Relaxed structures: Si2C3

Hydrostatic pressure was applied to Si2C3. The atoms and the lattice relaxed at each pressure.

Si2C3 (R3m), unstable to distortion according to a learned potential, relaxed in r2SCAN+rVV10 (VASP):
{"group": "R3m", "cell": {"a": 2.776, "c": 44.615}, "sites": [["C", "3a", 0, 0, 0.0175], ["C", "3a", 0, 0, 0.4101], ["C", "3a", 0, 0, 0.4442], ["C", "3a", 0, 0, 0.6731], ["C", "3a", 0, 0, 0.7897], ["C", "3a", 0, 0, 0.8235], ["Si", "3a", 0, 0, 0.0598], ["Si", "3a", 0, 0, 0.1751], ["Si", "3a", 0, 0, 0.2282], ["Si", "3a", 0, 0, 0.6288]]}

Si2C3 (R3m), unstable to distortion according to a learned potential, relaxed in rev-vdW-DF2 (VASP):
{"group": "R3m", "cell": {"a": 2.784, "c": 44.53}, "sites": [["C", "3a", 0, 0, 0.1763], ["C", "3a", 0, 0, 0.2102], ["C", "3a", 0, 0, 0.3274], ["C", "3a", 0, 0, 0.5557], ["C", "3a", 0, 0, 0.5899], ["C", "3a", 0, 0, 0.9831], ["Si", "3a", 0, 0, 0.3721], ["Si", "3a", 0, 0, 0.7707], ["Si", "3a", 0, 0, 0.8241], ["Si", "3a", 0, 0, 0.9405]]}

Si2C3 (R3m), at 1.5 GPa, relaxed in r2SCAN+rVV10 (VASP) (doubtful: the cell's symmetry or starting geometry may have kept it from a lower structure):
{"group": "R3m", "cell": {"a": 2.768, "c": 43.426}, "sites": [["C", "3a", 0, 0, 0.1748], ["C", "3a", 0, 0, 0.2095], ["C", "3a", 0, 0, 0.3291], ["C", "3a", 0, 0, 0.5553], ["C", "3a", 0, 0, 0.5903], ["C", "3a", 0, 0, 0.9845], ["Si", "3a", 0, 0, 0.3746], ["Si", "3a", 0, 0, 0.7681], ["Si", "3a", 0, 0, 0.8225], ["Si", "3a", 0, 0, 0.9411]]}

Si2C3 (R3m), at 1.5 GPa, relaxed in rev-vdW-DF2 (VASP):
{"group": "R3m", "cell": {"a": 2.776, "c": 43.657}, "sites": [["C", "3a", 0, 0, 0.0154], ["C", "3a", 0, 0, 0.4098], ["C", "3a", 0, 0, 0.4447], ["C", "3a", 0, 0, 0.671], ["C", "3a", 0, 0, 0.7904], ["C", "3a", 0, 0, 0.8249], ["Si", "3a", 0, 0, 0.0588], ["Si", "3a", 0, 0, 0.1775], ["Si", "3a", 0, 0, 0.2319], ["Si", "3a", 0, 0, 0.6255]]}

Si2C3 (R3m), at 3 GPa, relaxed in r2SCAN+rVV10 (VASP):
{"group": "R3m", "cell": {"a": 2.78, "c": 41.663}, "sites": [["C", "3a", 0, 0, 0.1718], ["C", "3a", 0, 0, 0.2083], ["C", "3a", 0, 0, 0.3324], ["C", "3a", 0, 0, 0.5544], ["C", "3a", 0, 0, 0.5911], ["C", "3a", 0, 0, 0.9874], ["Si", "3a", 0, 0, 0.3795], ["Si", "3a", 0, 0, 0.7631], ["Si", "3a", 0, 0, 0.8199], ["Si", "3a", 0, 0, 0.9421]]}

Si2C3 (R3m), at 3 GPa, relaxed in rev-vdW-DF2 (VASP):
{"group": "R3m", "cell": {"a": 2.769, "c": 43.446}, "sites": [["C", "3a", 0, 0, 0.1749], ["C", "3a", 0, 0, 0.2095], ["C", "3a", 0, 0, 0.3293], ["C", "3a", 0, 0, 0.5553], ["C", "3a", 0, 0, 0.5902], ["C", "3a", 0, 0, 0.9849], ["Si", "3a", 0, 0, 0.375], ["Si", "3a", 0, 0, 0.7676], ["Si", "3a", 0, 0, 0.8222], ["Si", "3a", 0, 0, 0.9413]]}

Si2C3 (R3m), at 6 GPa, relaxed in r2SCAN+rVV10 (VASP):
{"group": "R3m", "cell": {"a": 2.768, "c": 41.486}, "sites": [["C", "3a", 0, 0, 0.0124], ["C", "3a", 0, 0, 0.4089], ["C", "3a", 0, 0, 0.4457], ["C", "3a", 0, 0, 0.6674], ["C", "3a", 0, 0, 0.7918], ["C", "3a", 0, 0, 0.8283], ["Si", "3a", 0, 0, 0.0578], ["Si", "3a", 0, 0, 0.1803], ["Si", "3a", 0, 0, 0.2371], ["Si", "3a", 0, 0, 0.6204]]}

Si2C3 (R3m), at 6 GPa, relaxed in rev-vdW-DF2 (VASP):
{"group": "R3m", "cell": {"a": 2.756, "c": 42.792}, "sites": [["C", "3a", 0, 0, 0.0141], ["C", "3a", 0, 0, 0.4096], ["C", "3a", 0, 0, 0.445], ["C", "3a", 0, 0, 0.6696], ["C", "3a", 0, 0, 0.7909], ["C", "3a", 0, 0, 0.8259], ["Si", "3a", 0, 0, 0.0582], ["Si", "3a", 0, 0, 0.179], ["Si", "3a", 0, 0, 0.2342], ["Si", "3a", 0, 0, 0.6234]]}
